Relaxed structures: TaMoS4

The amount of Cl in TaMoS4 was varied, by putting it in place of one S atom (next to 3 Mo) in cells of 24 and 6 atoms. In each cell the atoms and the lattice relaxed.

Cl substituting for S (next to 3 Mo) in TaMoS4 (P-6m2), 6.25% Cl, relaxed in PBE+D3(BJ) (VASP):
{"group": "P3m1", "cell": {"a": 6.456, "c": 11.888}, "sites": [["Cl", "1a", 0, 0, 0.1356], ["Mo", "1c", "2/3", "1/3", 0.9982], ["Mo", "3d", 0.1687, 0.3373, 0.0001], ["S", "1a", 0, 0, 0.8726], ["S", "1c", "2/3", "1/3", 0.3654], ["S", "1c", "2/3", "1/3", 0.6346], ["S", "3d", 0.0039, 0.502, 0.8691], ["S", "3d", 0.1668, 0.3337, 0.6333], ["S", "3d", 0.1671, 0.3342, 0.3665], ["S", "3d", 0.5005, 0.001, 0.1289], ["Ta", "1a", 0, 0, 0.4999], ["Ta", "3d", 0.501, 0.002, 0.5001]]}

Cl substituting for S (next to 3 Mo) in TaMoS4 (P-6m2), 25% Cl, relaxed in PBE+D3(BJ) (VASP):
6
Lattice="3.2288 0 0 -1.6144 2.7962 0 0 0 12.1202" pbc="T T T"
Cl 0 1.864 1.638
S 1.614 0.932 4.493
Ta 0 1.864 6.082
S 1.614 0.932 7.674
S 0 1.864 10.518
Mo 1.614 0.932 12.016
